Relaxed structures: Nb2O5

In Nb2O5, one Nb atom in 8 was replaced by Re or Pb. All runs used one cell of 28 atoms, in which the atoms and the lattice relaxed.

Re substituting for Nb in Nb2O5 (C2/c), 1 in 8, spin-polarized, relaxed in r2SCAN (VASP):
28
Lattice="6.4112 -2.4207 0.0795 -1.3764 4.8664 5.3397 -1.4075 -4.8966 5.3589" pbc="T T T"
O 6.048 -2.929 1.393
Nb 1.434 -1.154 1.406
O 3.243 -2.095 2.033
O 0.732 -2.699 2.555
O 4.252 0.274 2.86
O 1.714 -0.32 3.4
Nb 3.635 -1.293 4.013
O -1.022 0.534 3.988
Nb 0.757 -3.69 4.06
Re 0.82 1.214 4.143
O 2.56 -2.803 4.703
O 2.595 2.09 4.663
O 0.071 2.665 5.237
O 0.039 -2.201 5.258
O 3.558 -0.265 5.532
O 3.561 -5.158 5.555
O 1.033 0.34 6.033
O 1.036 -4.549 6.088
Nb 2.868 -3.626 6.713
Nb 2.907 1.228 6.693
O 4.655 -2.947 6.778
Nb 0.025 -1.208 6.764
O 1.865 -2.098 7.377
O -0.658 -2.722 7.962
O 2.88 0.254 8.21
O 0.373 -0.359 8.741
Nb 2.217 -1.276 9.38
O -2.415 0.48 9.359

Re substituting for Nb in Nb2O5 (C2/c), 1 in 8, spin-polarized, relaxed in PBEsol (Quantum ESPRESSO):
28
Lattice="6.403 -2.416 0.0943 -1.3614 4.8586 5.3134 -1.3929 -4.8869 5.3305" pbc="T T T"
O 6.038 -2.918 1.397
Nb 1.43 -1.142 1.422
O 3.24 -2.087 2.026
O 0.741 -2.677 2.56
O 4.252 0.261 2.838
O 1.719 -0.309 3.403
Nb 3.634 -1.286 3.979
O -0.984 0.561 3.981
Nb 0.76 -3.687 4.061
Re 0.819 1.208 4.156
O 2.58 2.077 4.637
O 2.571 -2.802 4.68
O 0.056 -2.209 5.247
O 0.095 2.651 5.223
O 3.567 -5.146 5.523
O 3.563 -0.252 5.497
O 1.046 0.339 6.005
O 1.05 -4.535 6.063
Nb 2.883 -3.613 6.661
Nb 2.914 1.231 6.653
O 4.666 -2.94 6.759
Nb 0.038 -1.214 6.762
O 1.885 -2.09 7.344
O -0.618 -2.713 7.95
O 2.892 0.245 8.17
O 0.397 -0.36 8.706
Nb 2.236 -1.282 9.323
O -2.389 0.47 9.308

Pb substituting for Nb in Nb2O5 (C2/c), 1 in 8, spin-polarized, relaxed in r2SCAN (VASP):
28
Lattice="6.4695 -2.4655 0.0701 -1.4142 4.9137 5.4007 -1.4253 -4.977 5.4545" pbc="T T T"
Nb 1.501 -1.133 1.399
O -0.309 -0.512 1.403
O 3.294 -2.128 2.066
O 0.782 -2.792 2.56
O 4.308 0.257 2.882
O 1.802 -0.472 3.338
Nb 0.754 -3.727 4.082
Nb 3.548 -1.351 4.056
O 5.25 -2.001 4.193
Pb 0.787 1.155 4.195
O 2.567 -2.853 4.763
O 2.679 2.183 4.818
O 0.117 -2.18 5.269
O -0.012 2.766 5.304
O 3.589 -5.182 5.613
O 3.369 -0.26 5.612
O 1.074 -4.626 6.154
O 1.163 0.273 6.218
Nb 2.898 -3.704 6.853
O 4.687 -3.016 6.879
Nb -0.072 -1.443 6.931
Nb 2.976 1.282 6.855
O 1.871 -2.181 7.523
O -0.749 -2.886 7.799
O 2.901 0.27 8.335
O 0.337 -0.416 8.835
Nb 2.183 -1.282 9.519
O -2.473 0.557 9.5

Pb substituting for Nb in Nb2O5 (C2/c), 1 in 8, spin-polarized, relaxed in PBEsol (Quantum ESPRESSO):
28
Lattice="6.4908 -2.4661 0.0576 -1.4404 4.8863 5.4177 -1.4096 -4.8977 5.4358" pbc="T T T"
Nb 1.462 -1.145 1.412
O -0.334 -0.501 1.396
O 3.279 -2.147 2.028
O 0.774 -2.717 2.607
O 4.341 0.209 2.824
O 1.846 -0.449 3.326
Nb 3.607 -1.28 4.039
Nb 0.764 -3.689 4.126
O 5.258 -2.092 4.096
Pb 0.734 1.099 4.252
O 2.548 -2.785 4.785
O 2.645 2.16 4.832
O 0.107 -2.177 5.31
O -0.058 2.753 5.323
O 3.623 -5.084 5.549
O 3.56 -0.212 5.535
O 1.105 -4.564 6.132
O 1.097 0.281 6.249
Nb 2.909 -3.622 6.788
O 4.694 -2.945 6.841
Nb 2.927 1.248 6.799
Nb -0.059 -1.302 6.927
O 1.88 -2.15 7.528
O -0.707 -2.726 7.895
O 2.897 0.206 8.278
O 0.352 -0.351 8.852
Nb 2.207 -1.261 9.497
O -2.486 0.557 9.53
